Relaxed structures: CeAlSn

Biaxial strain was applied to CeAlSn in the (001) plane. Positive strain is tensile. The atoms and the rest of the lattice relaxed, so that the only stress is the imposed one.

CeAlSn (I41md), -0.8% biaxial strain in the (001) plane, spin-polarized, relaxed in PBEsol (GPAW):
{"group": "I4_1md", "cell": {"a": 4.318, "c": 15.854}, "sites": [["Al", "4a", 0, 0, 0.5864], ["Ce", "4a", 0, 0, 0.1674], ["Sn", "4a", 0, 0, 0.7492]]}

CeAlSn (I41md), -1.6% biaxial strain in the (001) plane, spin-polarized, relaxed in PBEsol (GPAW):
{"group": "I4_1md", "cell": {"a": 4.283, "c": 15.964}, "sites": [["Al", "4a", 0, 0, 0.5868], ["Ce", "4a", 0, 0, 0.1672], ["Sn", "4a", 0, 0, 0.749]]}

CeAlSn (I41md), -2.4% biaxial strain in the (001) plane, spin-polarized, relaxed in PBEsol (GPAW):
{"group": "I4_1md", "cell": {"a": 4.248, "c": 16.077}, "sites": [["Al", "4a", 0, 0, 0.5873], ["Ce", "4a", 0, 0, 0.167], ["Sn", "4a", 0, 0, 0.7487]]}

CeAlSn (I41md), -2.4% biaxial strain in the (001) plane, other dimensions held, spin-polarized, relaxed in PBEsol (GPAW):
{"group": "I4_1md", "cell": {"a": 4.248, "c": 15.751}, "sites": [["Al", "4a", 0, 0, 0.5867], ["Ce", "4a", 0, 0, 0.1672], ["Sn", "4a", 0, 0, 0.7491]]}
